Orthorhombic Ni3As2O8 from first principles

The starting structure is Materials Project mp-504969.

Method
VASP relaxed the atoms and the lattice in PBE+U, with PBE PAW potentials (O, Ni_pv, As), a 520 eV cutoff, Gaussian smearing of 0.05 eV, U = 6.2 eV on Ni d and 4×4×3 k-points along the computed cell's own vectors. r2SCAN was run once at that geometry, with no U, from the same starting spins. The spins are collinear and spin–orbit coupling is left out, so no moment has an orbital part. An atom's moment is the part within a sphere round it, so the atoms' moments needn't add up to the cell's. In a test, such moments on V to Ni lay typically 0.2 to 0.4 μB from measured ordered moments. In a test, a search of spin orders like the one below ended with antiparallel spins for three in four known antiferromagnets, and with parallel ones for seven in eight ferromagnets.

Computing times, on virtual CPUs of a shared Intel Xeon server
Method | k-points | Work | Runs | Total CPU time
PBE+U (VASP) | 4×4×3 | 1 cell of 26 atoms, relaxed | 6 | 2.5 h
r2SCAN (VASP) | 4×4×3 | 1 cell of 26 atoms, fixed geometry | 1 | 54 min
A total includes any relaxation, mostly from another method's geometry, and further runs for band edges, spin states, other properties or references, whose cells and meshes can differ.

The PBE+U formation energy is against the pure elements, each relaxed by the same method but with no U on Ni. It includes the fitted corrections of Wang et al. (2021) that the Materials Project uses: −0.687 eV for each O and −2.541 eV for each Ni. In a test on known compounds, such values lay typically 0.05 eV per atom from measured enthalpies, and over 0.18 in one case of ten. It doesn't show whether the crystal is stable against other compounds.

Results
Property | Method and value
Net spin moment of the 26-atom cell | PBE+U gives 0.00 μB, r2SCAN gives 0.00 μB
Formation energy | PBE+U gives −1.539 eV/atom
Volume | PBE+U gives 10.91 Å³ per atom

In PBE+U the state given has antiparallel spins that cancel, and a gap at the computed k-points. Its spins started with sizes of 3 μB on Ni. The crystal was first relaxed from a start with parallel spins, and two other patterns of signs were then tried at that geometry. The lower lay 3 meV per atom of Ni below the first state, so it was relaxed in its turn and is the one given. The first had parallel spins, with a net moment of 12.00 μB for this cell. So small a difference leaves the true order open. The relaxation kept the symmetry of the atoms and their starting spins. Any distortions of under 0.02 Å were then averaged out.

Structure
The crystal is orthorhombic (Cmce). Its 26-atom cell in POSCAR format:
Ni3As2O8
1.0
3.0081 -5.6973 0
3.0081 5.6973 0
0 0 8.2758
O Ni As
16 6 4
Direct
0.2469 0.7531 0.2664
0.7531 0.2469 0.7336
0.2531 0.7469 0.7664
0.7469 0.2531 0.2336
0.5001 0.4999 0.2498
0.4999 0.5001 0.7502
0.9999 0.0001 0.7498
0.0001 0.9999 0.2502
0.1168 0.358 0.4993
0.358 0.1168 0.5007
0.3832 0.142 0.9993
0.142 0.3832 0.0007
0.8832 0.642 0.5007
0.642 0.8832 0.4993
0.6168 0.858 0.0007
0.858 0.6168 0.9993
0 0 0
0.8845 0.6155 0.75
0.6155 0.8845 0.25
0.5 0.5 0.5
0.1155 0.3845 0.25
0.3845 0.1155 0.75
0.123 0.877 0.3848
0.877 0.123 0.6152
0.377 0.623 0.8848
0.623 0.377 0.1152

Spin moments in μB, in the same order of atoms:
PBE+U: 0.00 0.00 0.00 0.00 −0.02 −0.02 0.02 0.02 −0.04 −0.04 0.00 0.00 0.00 0.00 0.04 0.04 1.80 1.79 1.79 −1.80 −1.79 −1.79 0.00 0.00 0.00 0.00
r2SCAN: −0.01 −0.01 0.01 0.01 −0.04 −0.04 0.04 0.04 −0.07 −0.07 0.00 0.00 0.00 0.00 0.07 0.07 1.69 1.69 1.69 −1.69 −1.69 −1.69 0.00 0.00 0.00 0.00

Experiment
The measured lattice constant a is 5.943 Å (Barbier and Frampton, 1991), while PBE+U gives 6.016 Å. The measured lattice constant b is 11.263 Å (Barbier and Frampton, 1991), while PBE+U gives 11.395 Å. The measured lattice constant c is 8.164 Å (Barbier and Frampton, 1991), while PBE+U gives 8.276 Å.